Relaxed structures: Rb2SiF6

A uniaxial stress strained Rb2SiF6 along [001]. Positive strain is tensile. Indices refer to the conventional cell of the ordered crystal (Fm-3m). The atoms and the rest of the lattice relaxed, so that the only stress is the imposed one.

Rb2SiF6 (Fm-3m), relaxed in PBE (our DFT code):
{"group": "Fm-3m", "cell": {"a": 8.638}, "sites": [["F", "24e", 0, 0, 0.199], ["Rb", "8c", 0.25, 0.25, 0.25], ["Si", "4a", 0, 0, 0]]}

Rb2SiF6 (Fm-3m), relaxed in r2SCAN (our DFT code):
{"group": "Fm-3m", "cell": {"a": 8.403}, "sites": [["F", "24e", 0, 0, 0.202], ["Rb", "8c", 0.25, 0.25, 0.25], ["Si", "4a", 0, 0, 0]]}

Rb2SiF6 (Fm-3m), -0.5% uniaxial strain along [001], relaxed in PBE (our DFT code):
{"group": "I4/mmm", "cell": {"a": 6.118, "c": 8.595}, "sites": [["F", "4e", 0, 0, 0.1999], ["F", "8h", 0.1987, 0.1987, 0], ["Rb", "4d", 0, 0.5, 0.25], ["Si", "2a", 0, 0, 0]]}

Rb2SiF6 (Fm-3m), -0.5% uniaxial strain along [001], relaxed in PBEsol (GPAW):
{"group": "I4/mmm", "cell": {"a": 5.953, "c": 8.363}, "sites": [["F", "4e", 0, 0, 0.2052], ["F", "8h", 0.204, 0.204, 0], ["Rb", "4d", 0, 0.5, 0.25], ["Si", "2a", 0, 0, 0]]}

Rb2SiF6 (Fm-3m), -0.5% uniaxial strain along [001], relaxed in r2SCAN (our DFT code):
{"group": "I4/mmm", "cell": {"a": 5.952, "c": 8.361}, "sites": [["F", "4e", 0, 0, 0.203], ["F", "8h", 0.2017, 0.2017, 0], ["Rb", "4d", 0, 0.5, 0.25], ["Si", "2a", 0, 0, 0]]}

Rb2SiF6 (Fm-3m), +0.5% uniaxial strain along [001], relaxed in PBE (our DFT code):
{"group": "I4/mmm", "cell": {"a": 6.099, "c": 8.681}, "sites": [["F", "4e", 0, 0, 0.1981], ["F", "8h", 0.1993, 0.1993, 0], ["Rb", "4d", 0, 0.5, 0.25], ["Si", "2a", 0, 0, 0]]}

Rb2SiF6 (Fm-3m), +0.5% uniaxial strain along [001], relaxed in PBEsol (GPAW):
{"group": "I4/mmm", "cell": {"a": 5.934, "c": 8.447}, "sites": [["F", "4e", 0, 0, 0.2034], ["F", "8h", 0.2046, 0.2046, 0], ["Rb", "4d", 0, 0.5, 0.25], ["Si", "2a", 0, 0, 0]]}

Rb2SiF6 (Fm-3m), +0.5% uniaxial strain along [001], relaxed in r2SCAN (our DFT code):
{"group": "I4/mmm", "cell": {"a": 5.932, "c": 8.445}, "sites": [["F", "4e", 0, 0, 0.2011], ["F", "8h", 0.2023, 0.2023, 0], ["Rb", "4d", 0, 0.5, 0.25], ["Si", "2a", 0, 0, 0]]}

Rb2SiF6 (Fm-3m), +1% uniaxial strain along [001], relaxed in PBE (our DFT code):
{"group": "I4/mmm", "cell": {"a": 6.09, "c": 8.725}, "sites": [["F", "4e", 0, 0, 0.1972], ["F", "8h", 0.1995, 0.1995, 0], ["Rb", "4d", 0, 0.5, 0.25], ["Si", "2a", 0, 0, 0]]}

Rb2SiF6 (Fm-3m), +1% uniaxial strain along [001], relaxed in PBEsol (GPAW):
{"group": "I4/mmm", "cell": {"a": 5.921, "c": 8.489}, "sites": [["F", "4e", 0, 0, 0.2025], ["F", "8h", 0.205, 0.205, 0], ["Rb", "4d", 0, 0.5, 0.25], ["Si", "2a", 0, 0, 0]]}

Rb2SiF6 (Fm-3m), +1% uniaxial strain along [001], relaxed in r2SCAN (our DFT code):
{"group": "I4/mmm", "cell": {"a": 5.923, "c": 8.487}, "sites": [["F", "4e", 0, 0, 0.2002], ["F", "8h", 0.2026, 0.2026, 0], ["Rb", "4d", 0, 0.5, 0.25], ["Si", "2a", 0, 0, 0]]}

Rb2SiF6 (Fm-3m), +1% uniaxial strain along [001], other dimensions held, relaxed in PBE (our DFT code):
{"group": "I4/mmm", "cell": {"a": 6.108, "c": 8.725}, "sites": [["F", "4e", 0, 0, 0.1972], ["F", "8h", 0.199, 0.199, 0], ["Rb", "4d", 0, 0.5, 0.25], ["Si", "2a", 0, 0, 0]]}

Rb2SiF6 (Fm-3m), +1% uniaxial strain along [001], other dimensions held, relaxed in PBEsol (GPAW):
{"group": "I4/mmm", "cell": {"a": 5.943, "c": 8.489}, "sites": [["F", "4e", 0, 0, 0.2025], ["F", "8h", 0.2043, 0.2043, 0], ["Rb", "4d", 0, 0.5, 0.25], ["Si", "2a", 0, 0, 0]]}

Rb2SiF6 (Fm-3m), +1% uniaxial strain along [001], other dimensions held, relaxed in r2SCAN (our DFT code):
{"group": "I4/mmm", "cell": {"a": 5.942, "c": 8.487}, "sites": [["F", "4e", 0, 0, 0.2002], ["F", "8h", 0.202, 0.202, 0], ["Rb", "4d", 0, 0.5, 0.25], ["Si", "2a", 0, 0, 0]]}
